Crystal record: HfTi2WN4 (Pmm2)

This crystal was derived from HfNb2WN4 (Pmm2; itself made from NbN by substitution) by replacing Nb by Ti.

Method
Our DFT code relaxed the cell in r2SCAN, with our DFT code's soft PAW datasets, plane waves to 500 eV, Gaussian smearing of 0.1 eV. A copy was also relaxed with PBEsol (our DFT code).

Computing times, on virtual CPUs of a shared AMD EPYC server
Method | k-points | One run
r2SCAN (our DFT code) | 13×7×8 | 1.8 min on 1 CPU
PBEsol (our DFT code) | 13×7×8 | 56 s on 1 CPU
MS-B86bl (VASP) | 13×7×8 | not given
r2SCAN+rVV10 (VASP) | 13×7×8 | not given
HSE06 (our DFT code) | 11×6×7 | 1.7 min on 4 CPUs
HSEsol (our DFT code) | 11×6×7 | 95 s on 4 CPUs
PBEsol+DMFT (w2dynamics) | 12×8×6 | not given
One run is the wall time to compute the 8-atom cell from scratch, at fixed geometry with those k-points, plus any analysis of its bands, orbitals and charges, which differs between methods. DMFT's k-points and times are for primitive cells, which can have fewer atoms, and one run covers its bands and all the iterations of its loop.

The resistivity is only the part that phonons cause in a perfect, ordered crystal, by the Boltzmann equation with harmonic phonons and no thermal expansion. In tests, half of 74 compounds measured 1.1 to 2 times r2SCAN's value, or 1.2 to 2.1 times PBEsol's, in part from their defects. A quarter measured more, carbides often several times as much, and a few about a third less than was computed. Spin-orbit coupling is left out, and can matter with Hf or W: in tests with Ta, W, Re, Ir and Pt, leaving it out put the resistivity 4 to 36% low. The mean over directions is the inverse of the mean conductivity, and is near a polycrystal's value.

Structure
The crystal is orthorhombic (Pmm2). Its primitive cell in JSON:
{"lattice_angstrom": [[2.9486, 0.0, 0.0], [0.0, 5.3805, 0.0], [0.0, 0.0, 5.1021]], "species": ["N", "N", "N", "N", "Ti", "Ti", "Hf", "W"], "fractional": [[0.5, 0.2587, 0.0076], [0.5, 0.7413, 0.0076], [0.0, 0.2563, 0.4931], [0.0, 0.7437, 0.4931], [0.5, 0.0, 0.3379], [0.5, 0.5, 0.6625], [0.0, 0.0, 0.8279], [0.0, 0.5, 0.1703]]}

Properties
Property | r2SCAN | PBEsol
Formation energy (eV/atom) | −1.445 | −1.468
Volume per atom (Å³) | 10.12 | 9.94
Resistivity from phonons at 300 K (mean over directions), in μΩ cm | 53.9 | 33.5
Bulk modulus (GPa) | n/a | 317

It has no band gap in r2SCAN. It has none in HSE06 or HSEsol either. Dynamical mean-field theory (PBEsol+DMFT in w2dynamics; U = 4.6 eV and J = 0.57 eV on Ti d; a static U of 6 eV on N p) describes the paramagnet at 600 K. Such results depend on U and J, and some true Mott insulators stay metals. The paramagnet is a Fermi liquid. It has a mass enhancement of 1.1 and no large unscreened d moment.

Stability
At 0 K, r2SCAN finds no imaginary vibration in a supercell of 128 atoms.